Ti3Co2Al3 (P-62m)

The starting structure is a calculated one from the Alexandria database (agm002251521).

Method
Structure relaxed by r2SCAN in our DFT code. Also run on that structure: PBEsol+SOC (VASP). Relaxed separately: the hybrid HSE06 (our DFT code) and PBEsol (our DFT code).

Computing times, on virtual CPUs of a shared AMD EPYC server
Method | k-points | One run
r2SCAN (our DFT code) | 7×7×13 | 72 s on 1 CPU
PBEsol (our DFT code) | 7×7×13 | 45 s on 1 CPU
PBEsol+SOC (VASP) | 7×7×13 | not given
r2SCAN+rVV10 (our DFT code) | 7×7×13 | 52 s on 1 CPU
HSE06 (our DFT code) | 6×6×11 | 72 s on 6 CPUs
One run is the wall time to compute the 8-atom cell from scratch, at fixed geometry with those k-points, plus any analysis of its bands, orbitals and charges, which differs between methods.

The properties listed below are for a state with no moment on Co. HSE06 tends to make a metal's bands too wide and its moments too large, so a GGA is often nearer to measurement. The density of states is a broadened average over interpolated bands, and can be 20% or more from the value at the Fermi level itself.

Structure
The crystal is hexagonal, P-62m (No. 189), with a = 6.743 Å, c = 2.940 Å. Its sites are Al 3g (0, 0.2338, 1/2); Ti 3f (0, 0.5785, 0); Co 2d (1/3, 2/3, 1/2).

Properties
Property | r2SCAN | HSE06 | PBEsol | PBEsol+SOC
Formation energy (eV/atom) | −0.448 | −0.378 | −0.487 | n/a
Volume per atom (Å³) | 14.47 | 14.34 | 14.28 | n/a
Bulk modulus (GPa) | 149 | 154 | 148 | n/a
Density of states at E_F (states/eV per atom) | 0.42 | 0.16 | 0.52 | 0.53
Shear modulus (GPa) | 84 | 94 | 80 | n/a
Debye temperature from elasticity (K) | 563 | 593 | 546 | n/a
Highest phonon at Γ (cm⁻¹) | n/a | 375 | 371 | n/a

It has no band gap in r2SCAN, and the states at the Fermi level are mainly Ti d and Co d. It has none in HSE06 either. The force field EAM disagrees on the shear modulus, giving 28 GPa.

Stability
At 0 K, PBEsol finds no imaginary vibration at the zone centre.